Relaxed structures: AgFeO2

Films of AgFeO2 with (001) faces were cut to different thicknesses. Each has the bulk's composition, and bare surfaces. Indices refer to the conventional cell of the ordered crystal (C2/c). The in-plane lattice was held at the bulk's, and all atoms relaxed.

AgFeO2 (C2/c), spin-polarized, relaxed in PBEsol:
{"group": "C2/c", "cell": {"a": 12.77, "b": 2.736, "c": 5.16, "beta": 106.24}, "sites": [["Ag", "4a", 0, 0, 0], ["Fe", "4c", 0.25, 0.25, 0], ["O", "8f", 0.1707, 0.242, 0.6203]]}

The (001) surface of AgFeO2 (C2/c), 5.0 Å film, spin-polarized, relaxed in PBEsol:
8
Lattice="6.5297 0 0 -0.5731 2.675 0 0 0 16.6689" pbc="T T F"
O 2.186 2.6 6.653
Ag 0.689 0.137 6.979
Fe 3.576 1.469 7.19
O 5.13 0.373 7.361
O 3.242 1.367 9.307
Fe 4.783 0.329 9.479
Ag 1.432 0.296 9.69
O 5.588 1.93 10.015

The (001) surface of AgFeO2 (C2/c), 7.4 Å film, spin-polarized, relaxed in PBEsol:
12
Lattice="6.5297 0 0 -0.5731 2.675 0 0 0 19.1459" pbc="T T F"
O 2.182 2.621 6.622
Ag 0.632 0.109 6.962
Fe 3.532 1.482 7.236
O 5.076 0.378 7.632
O 3.179 1.364 9.239
Ag 1.412 0.302 9.573
Fe 4.677 0.302 9.573
O 5.601 1.916 9.907
O 4.277 0.227 11.514
Fe 5.248 1.798 11.91
Ag 2.191 0.496 12.184
O 0.069 0.659 12.524

The (001) surface of AgFeO2 (C2/c), 9.9 Å film, spin-polarized, relaxed in PBEsol:
16
Lattice="6.5297 0 0 -0.5731 2.675 0 0 0 21.6228" pbc="T T F"
O 2.279 2.625 6.659
Ag 0.725 0.08 6.94
Fe 3.624 1.484 7.303
O 5.177 0.385 7.68
O 3.127 1.349 9.24
Ag 1.284 0.336 9.565
Fe 4.629 0.289 9.587
O 5.509 1.896 10.136
O 4.257 0.229 11.487
Fe 5.145 1.799 12.036
Ag 2.22 0.536 12.058
O 0.124 0.705 12.383
O 4.606 1.662 13.943
Fe 6.145 0.625 14.32
Ag 2.835 0.531 14.682
O 0.375 2.217 14.963
